Relaxed structures: Ge6TeSe5

Films of Ge6TeSe5 with (010) faces were cut to different thicknesses. Each has the bulk's composition, and bare surfaces. Indices refer to the conventional cell of the ordered crystal (Cm). On the hexagonal axes of the simpler crystal in which Te and Se aren't told apart, (010) is of the type {11-20}. The in-plane lattice was held at the bulk's, and all atoms relaxed.

The (010) surface of Ge6TeSe5 (Cm), 5.9 Å film, relaxed in r2SCAN (VASP):
12
Lattice="6.8635 0.0054 0 -2.2818 7.2368 0 0 0 17.1453" pbc="T T F"
Se 4.475 2.24 6.678
Ge 2.471 3.424 6.718
Se -0.064 5.934 6.664
Ge -2.002 7.209 6.718
Ge 3.286 0.017 8.573
Se 0.996 1.804 8.573
Ge 5.588 3.54 8.573
Te 3.288 5.462 8.573
Ge 2.471 3.424 10.428
Ge -2.002 7.209 10.427
Se 4.475 2.24 10.467
Se -0.064 5.934 10.481

The (010) surface of Ge6TeSe5 (Cm), 5.9 Å film, relaxed in PBEsol (GPAW):
12
Lattice="6.8553 -0.0003 0 -2.2847 6.6465 0 0 0 17.1453" pbc="T T F"
Se 4.43 1.893 6.716
Ge 2.444 3.155 6.674
Se -0.121 5.242 6.715
Ge -2.008 6.645 6.669
Ge 3.321 0.196 8.573
Se 1.056 1.79 8.573
Ge -1.192 3.473 8.573
Te 3.324 5.128 8.573
Se 4.43 1.893 10.429
Se -0.121 5.242 10.43
Ge 2.444 3.155 10.471
Ge -2.008 6.645 10.476

The (010) surface of Ge6TeSe5 (Cm), 11.9 Å film, relaxed in r2SCAN (VASP):
24
Lattice="6.8635 0.0054 0 -2.2818 7.2368 0 0 0 23.0819" pbc="T T F"
Ge 0.281 0.055 6.619
Se 4.523 2.177 6.673
Ge 2.476 3.489 6.671
Se -0.055 5.784 6.676
Se 1.087 2.042 8.322
Ge -1.099 3.537 8.309
Te 3.394 5.685 8.388
Ge 1.03 7.204 8.416
Se -0.079 5.803 10.585
Se 4.449 2.075 10.696
Ge 2.329 3.519 10.734
Ge 4.582 7.068 10.654
Ge 1.189 7.138 12.348
Ge 5.723 3.449 12.428
Se 3.308 5.693 12.386
Se 1.062 2.184 12.497
Te 4.535 2.067 14.694
Ge 2.171 3.586 14.666
Se -0.054 5.66 14.76
Ge -2.24 7.156 14.773
Se 1.086 2.165 16.406
Se 3.382 5.796 16.409
Ge 1.335 7.108 16.41
Ge -0.86 3.673 16.462

The (010) surface of Ge6TeSe5 (Cm), 11.9 Å film, relaxed in PBEsol (GPAW):
24
Lattice="6.8553 -0.0003 0 -2.2847 6.6465 0 0 0 23.0819" pbc="T T F"
Se 4.474 1.839 6.614
Se -0.077 5.195 6.605
Ge 0.219 0.097 6.73
Ge 2.367 3.2 6.729
Ge 3.371 0.136 8.31
Ge -1.092 3.406 8.265
Se 1.073 1.817 8.516
Te 3.36 5.135 8.502
Se -0.084 5.15 10.534
Se 4.49 1.837 10.574
Ge 0.099 0.011 10.786
Ge 2.368 3.342 10.808
Ge 3.51 0.019 12.274
Ge -1.043 3.334 12.296
Se 1.058 1.827 12.547
Se 3.348 5.16 12.507
Te 4.502 1.811 14.58
Se -0.069 5.14 14.566
Ge 0.05 0.082 14.817
Ge 2.228 3.459 14.772
Ge -0.923 3.42 16.352
Ge 1.225 6.523 16.353
Se 1.065 1.871 16.476
Se 3.332 5.162 16.468

The (010) surface of Ge6TeSe5 (Cm), 17.8 Å film, relaxed in r2SCAN (VASP):
36
Lattice="6.8635 0.0054 0 -2.2818 7.2368 0 0 0 29.0184" pbc="T T F"
Se 0.059 6.017 6.6
Ge 0.365 0.123 6.681
Se 4.496 2.161 6.739
Ge 2.446 3.486 6.755
Ge 3.391 0.108 8.397
Te 3.434 5.684 8.411
Se 1.128 2.076 8.514
Ge 5.658 3.545 8.479
Se 4.54 2.251 10.547
Ge 2.299 3.425 10.622
Se -0.086 5.776 10.591
Ge 4.622 7.014 10.693
Ge -1.11 3.538 12.425
Se 1.105 2.059 12.498
Se 3.371 5.642 12.549
Ge 1.085 7.046 12.527
Te 4.542 2.056 14.509
Ge 2.156 3.408 14.509
Se -0.041 5.754 14.509
Ge 4.501 6.97 14.509
Se 1.105 2.059 16.521
Se 3.371 5.642 16.47
Ge 1.085 7.046 16.492
Ge -1.11 3.538 16.593
Ge 4.622 7.014 18.325
Ge 2.299 3.425 18.397
Se -0.086 5.776 18.427
Se 4.54 2.251 18.471
Se 1.128 2.076 20.504
Ge 5.658 3.545 20.539
Ge 3.391 0.108 20.622
Te 3.434 5.684 20.607
Ge 0.365 0.123 22.338
Se 4.496 2.161 22.279
Ge 2.446 3.486 22.264
Se 0.059 6.017 22.419

The (010) surface of Ge6TeSe5 (Cm), 17.8 Å film, relaxed in PBEsol (GPAW):
36
Lattice="6.8553 -0.0003 0 -2.2847 6.6465 0 0 0 29.0184" pbc="T T F"
Ge 0.258 0.106 6.715
Se 4.481 1.862 6.677
Ge 2.383 3.184 6.712
Se -0.062 5.229 6.668
Ge 3.366 0.164 8.398
Ge -1.104 3.429 8.361
Se 1.085 1.837 8.537
Te 3.363 5.151 8.483
Se -0.106 5.185 10.538
Se 4.49 1.88 10.592
Ge 2.4 3.28 10.709
Ge -2.184 6.602 10.693
Ge 3.449 0.005 12.443
Ge -1.082 3.385 12.417
Se 3.367 5.139 12.52
Se 1.077 1.816 12.554
Te 4.506 1.828 14.509
Ge 2.223 3.319 14.509
Se -0.063 5.189 14.509
Ge -2.184 6.586 14.509
Se 1.077 1.816 16.464
Se 3.367 5.139 16.498
Ge 3.449 0.005 16.575
Ge -1.082 3.385 16.602
Ge 2.4 3.28 18.309
Ge -2.184 6.602 18.325
Se 4.49 1.88 18.426
Se -0.106 5.185 18.48
Se 1.085 1.837 20.482
Te 3.363 5.151 20.535
Ge 3.366 0.164 20.62
Ge -1.104 3.429 20.658
Ge 0.258 0.106 22.303
Se 4.481 1.862 22.341
Ge 2.383 3.184 22.306
Se -0.062 5.229 22.35
